Relaxed structures: SnBi2Te4

The Sn and Bi atoms of SnBi2Te4 were arranged in different patterns on the sites that they share. All patterns used one cell of 14 atoms with 6 of these sites, and the atoms and the lattice relaxed.

SnBi2Te4 (F222), relaxed in PBE (VASP):
{"group": "F222", "cell": {"a": 8.951, "b": 8.962, "c": 12.598}, "sites": [["Bi", "4b", 0, 0, 0.5], ["Bi", "4c", 0.25, 0.25, 0.25], ["Sn", "4a", 0, 0, 0], ["Te", "8g", 0, 0, 0.2504], ["Te", "8h", 0.25, 0.25, 0.5011]]}

SnBi2Te4 (Fmmm), relaxed in PBE (VASP):
{"group": "Fmmm", "cell": {"a": 8.963, "b": 8.983, "c": 12.461}, "sites": [["Bi", "8f", 0.25, 0.25, 0.25], ["Sn", "4a", 0, 0, 0], ["Te", "8e", 0.25, 0.25, 0], ["Te", "8i", 0, 0, 0.2549]]}

SnBi2Te4 (Cmme), unstable to distortion according to a learned potential, relaxed in PBE (VASP):
{"group": "Cmme", "cell": {"a": 8.965, "b": 12.589, "c": 8.947}, "sites": [["Bi", "4b", 0.25, 0, 0.5], ["Bi", "4g", 0, 0.25, 0.2457], ["Sn", "4a", 0.25, 0, 0], ["Te", "4e", 0.25, 0.25, 0], ["Te", "4f", 0.25, 0.25, 0.5], ["Te", "8m", 0, 0.0015, 0.7505]]}

SnBi2Te4 (Cccm), unstable to distortion according to a learned potential, relaxed in PBE (VASP):
{"group": "Cccm", "cell": {"a": 8.95, "b": 12.587, "c": 8.968}, "sites": [["Bi", "4b", 0, 0.5, 0.25], ["Bi", "4e", 0.25, 0.25, 0], ["Sn", "4a", 0, 0, 0.25], ["Te", "8h", 0, 0.2494, 0.25], ["Te", "8l", 0.249, 0.0015, 0.5]]}
